Relaxed structures: WSiC2

In WSiC2, one Si atom in 8 was replaced by Al, Ga or Sb. All runs used one cell of 32 atoms, in which the atoms and the lattice relaxed.

Al substituting for Si in WSiC2 (P63mc), 1 in 8, relaxed in PBEsol (GPAW):
{"group": "P3m1", "cell": {"a": 6.223, "c": 11.133}, "sites": [["Al", "1a", 0, 0, 0.6859], ["C", "1a", 0, 0, 0.0089], ["C", "1a", 0, 0, 0.4975], ["C", "1b", "1/3", "2/3", 0.7421], ["C", "1c", "2/3", "1/3", 0.2403], ["C", "3d", 0.0039, 0.502, 0.0152], ["C", "3d", 0.1658, 0.3316, 0.2397], ["C", "3d", 0.3439, 0.1719, 0.7466], ["C", "3d", 0.5022, 0.0045, 0.5182], ["Si", "1a", 0, 0, 0.1844], ["Si", "3d", 0.5004, 0.0007, 0.19], ["Si", "3d", 0.5009, 0.0018, 0.6924], ["W", "1b", "1/3", "2/3", 0.931], ["W", "1c", "2/3", "1/3", 0.4315], ["W", "3d", 0.1724, 0.3448, 0.4297], ["W", "3d", 0.3398, 0.1699, 0.9305]]}

Ga substituting for Si in WSiC2 (P63mc), 1 in 8, relaxed in PBEsol (GPAW):
{"group": "P3m1", "cell": {"a": 6.232, "c": 11.15}, "sites": [["C", "1a", 0, 0, 0.0121], ["C", "1a", 0, 0, 0.4936], ["C", "1b", "1/3", "2/3", 0.7428], ["C", "1c", "2/3", "1/3", 0.2401], ["C", "3d", 0.0014, 0.5007, 0.0143], ["C", "3d", 0.1663, 0.3327, 0.2396], ["C", "3d", 0.3491, 0.1745, 0.7476], ["C", "3d", 0.5022, 0.0043, 0.518], ["Ga", "1a", 0, 0, 0.6865], ["Si", "1a", 0, 0, 0.1863], ["Si", "3d", 0.5005, 0.001, 0.1894], ["Si", "3d", 0.5009, 0.0017, 0.692], ["W", "1b", "1/3", "2/3", 0.9312], ["W", "1c", "2/3", "1/3", 0.4314], ["W", "3d", 0.1727, 0.3454, 0.4291], ["W", "3d", 0.3356, 0.1678, 0.9313]]}

Sb substituting for Si in WSiC2 (P63mc), 1 in 8, relaxed in PBEsol (GPAW):
{"group": "P3m1", "cell": {"a": 6.213, "c": 11.329}, "sites": [["C", "1a", 0, 0, 0.0205], ["C", "1a", 0, 0, 0.484], ["C", "1b", "1/3", "2/3", 0.7429], ["C", "1c", "2/3", "1/3", 0.24], ["C", "3d", 0.0028, 0.5014, 0.0161], ["C", "3d", 0.1667, 0.3335, 0.2389], ["C", "3d", 0.355, 0.1775, 0.7498], ["C", "3d", 0.504, 0.008, 0.5203], ["Sb", "1a", 0, 0, 0.6759], ["Si", "1a", 0, 0, 0.1889], ["Si", "3d", 0.0006, 0.5003, 0.6893], ["Si", "3d", 0.5007, 0.0015, 0.1906], ["W", "1b", "1/3", "2/3", 0.9317], ["W", "1c", "2/3", "1/3", 0.4306], ["W", "3d", 0.1778, 0.3555, 0.4253], ["W", "3d", 0.3324, 0.1662, 0.9342]]}
